Relaxed structures: Mg3HgS4

One point defect at a time was put into Mg3HgS4: Hg-on-S antisite (next to 2 Hg and 4 Mg); S-on-Hg antisite. The perfect cell has 32 atoms. Its lattice was held, and the atoms relaxed.

Mg3HgS4 (Cmmm), relaxed in r2SCAN+D3(BJ)-ATM:
{"group": "Cmmm", "cell": {"a": 7.458, "b": 10.575, "c": 3.734}, "sites": [["Hg", "2a", 0, 0, 0], ["Mg", "2b", 0, 0.5, 0], ["Mg", "4f", 0.25, 0.25, 0.5], ["S", "4h", 0.2383, 0.5, 0.5], ["S", "4i", 0, 0.2565, 0]]}

A neutral Hg-on-S antisite (next to 2 Hg and 4 Mg) in Mg3HgS4 (Cmmm), 32-atom cell, relaxed in r2SCAN:
{"group": "Fmm2", "cell": {"a": 7.5, "b": 21.272, "c": 14.974}, "sites": [["Hg", "4a", 0, 0, 0.124], ["Hg", "8b", 0.25, 0.25, 0.4998], ["Hg", "8d", 0.2297, 0, 0.7473], ["Mg", "8b", 0.25, 0.25, 0.2526], ["Mg", "8c", 0, 0.1217, 0.6257], ["Mg", "8c", 0, 0.1246, 0.3739], ["Mg", "8c", 0, 0.1269, 0.8767], ["Mg", "8c", 0, 0.1412, 0.1279], ["Mg", "8d", 0.2341, 0, 0.4876], ["S", "4a", 0, 0, 0.3748], ["S", "4a", 0, 0, 0.6038], ["S", "4a", 0, 0, 0.8855], ["S", "8c", 0, 0.2437, 0.631], ["S", "8c", 0, 0.2489, 0.3727], ["S", "16e", 0.2428, 0.1202, 0.0037], ["S", "16e", 0.2481, 0.1326, 0.2517]]}

A neutral Hg-on-S antisite (next to 2 Hg and 4 Mg) in Mg3HgS4 (Cmmm), 32-atom cell, relaxed in PBEsol:
{"group": "Fmm2", "cell": {"a": 7.467, "b": 21.153, "c": 14.856}, "sites": [["Hg", "4a", 0, 0, 0.379], ["Hg", "8b", 0.25, 0.25, 0.4998], ["Hg", "8d", 0.2325, 0, 0.7517], ["Mg", "8b", 0.25, 0.25, 0.2474], ["Mg", "8c", 0, 0.122, 0.8739], ["Mg", "8c", 0, 0.1251, 0.1249], ["Mg", "8c", 0, 0.1264, 0.6237], ["Mg", "8c", 0, 0.1406, 0.373], ["Mg", "8d", 0.2346, 0, 0.012], ["S", "4a", 0, 0, 0.1262], ["S", "4a", 0, 0, 0.616], ["S", "4a", 0, 0, 0.8912], ["S", "8c", 0, 0.2434, 0.8687], ["S", "8c", 0, 0.2491, 0.1276], ["S", "16e", 0.2438, 0.1201, 0.4967], ["S", "16e", 0.2478, 0.131, 0.2489]]}

A neutral Hg-on-S antisite (next to 2 Hg and 4 Mg) in Mg3HgS4 (Cmmm), 32-atom cell, relaxed in r2SCAN+D3(BJ)-ATM:
{"group": "Fmm2", "cell": {"a": 7.467, "b": 21.15, "c": 14.916}, "sites": [["Hg", "4a", 0, 0, 0.3774], ["Hg", "8b", 0.25, 0.25, 0], ["Hg", "8d", 0.2305, 0, 0.7531], ["Mg", "8b", 0.25, 0.25, 0.2474], ["Mg", "8c", 0, 0.1217, 0.874], ["Mg", "8c", 0, 0.1247, 0.1256], ["Mg", "8c", 0, 0.1267, 0.6234], ["Mg", "8c", 0, 0.1409, 0.3719], ["Mg", "8d", 0.2343, 0, 0.0126], ["S", "4a", 0, 0, 0.1256], ["S", "4a", 0, 0, 0.615], ["S", "4a", 0, 0, 0.8959], ["S", "8c", 0, 0.2437, 0.8687], ["S", "8c", 0, 0.2489, 0.1275], ["S", "16e", 0.2429, 0.1202, 0.4963], ["S", "16e", 0.2481, 0.1323, 0.2482]]}

A neutral S-on-Hg antisite in Mg3HgS4 (Cmmm), 32-atom cell, relaxed in r2SCAN:
{"group": "Fmm2", "cell": {"a": 14.974, "b": 21.272, "c": 7.5}, "sites": [["Hg", "4a", 0, 0, 0.4352], ["Hg", "8b", 0.25, 0.25, 0.0066], ["Mg", "8c", 0, 0.2459, 0.5063], ["Mg", "8d", 0.2394, 0, 0.9795], ["Mg", "16e", 0.1224, 0.1285, 0.7632], ["Mg", "16e", 0.1251, 0.1253, 0.2486], ["S", "4a", 0, 0, 0.9305], ["S", "8c", 0, 0.1264, 0.5085], ["S", "8c", 0, 0.1398, 0.0116], ["S", "8d", 0.1098, 0, 0.7612], ["S", "8d", 0.1406, 0, 0.2507], ["S", "16e", 0.1233, 0.25, 0.7576], ["S", "16e", 0.2475, 0.1179, 0.5081]]}

A neutral S-on-Hg antisite in Mg3HgS4 (Cmmm), 32-atom cell, relaxed in PBEsol:
{"group": "Fmm2", "cell": {"a": 14.856, "b": 21.153, "c": 7.467}, "sites": [["Hg", "4a", 0, 0, 0.4465], ["Hg", "8b", 0.25, 0.25, 0.007], ["Mg", "8c", 0, 0.2454, 0.5068], ["Mg", "8d", 0.2423, 0, 0.9799], ["Mg", "16e", 0.123, 0.1281, 0.7647], ["Mg", "16e", 0.1248, 0.1249, 0.2498], ["S", "4a", 0, 0, 0.9411], ["S", "8c", 0, 0.1257, 0.5096], ["S", "8c", 0, 0.1396, 0.0113], ["S", "8d", 0.1096, 0, 0.765], ["S", "8d", 0.1376, 0, 0.2469], ["S", "16e", 0.1239, 0.2497, 0.2579], ["S", "16e", 0.2466, 0.1178, 0.5095]]}

A neutral S-on-Hg antisite in Mg3HgS4 (Cmmm), 32-atom cell, relaxed in r2SCAN+D3(BJ)-ATM:
{"group": "Fmm2", "cell": {"a": 14.916, "b": 21.15, "c": 7.467}, "sites": [["Hg", "4a", 0, 0, 0.4372], ["Hg", "8b", 0.25, 0.25, 0.0082], ["Mg", "8c", 0, 0.2458, 0.5079], ["Mg", "8d", 0.2403, 0, 0.9808], ["Mg", "16e", 0.1225, 0.1283, 0.765], ["Mg", "16e", 0.125, 0.1252, 0.2501], ["S", "4a", 0, 0, 0.9318], ["S", "8c", 0, 0.1261, 0.5102], ["S", "8c", 0, 0.1396, 0.0132], ["S", "8d", 0.1103, 0, 0.7622], ["S", "8d", 0.1404, 0, 0.2502], ["S", "16e", 0.1229, 0.25, 0.2591], ["S", "16e", 0.2472, 0.1181, 0.5094]]}
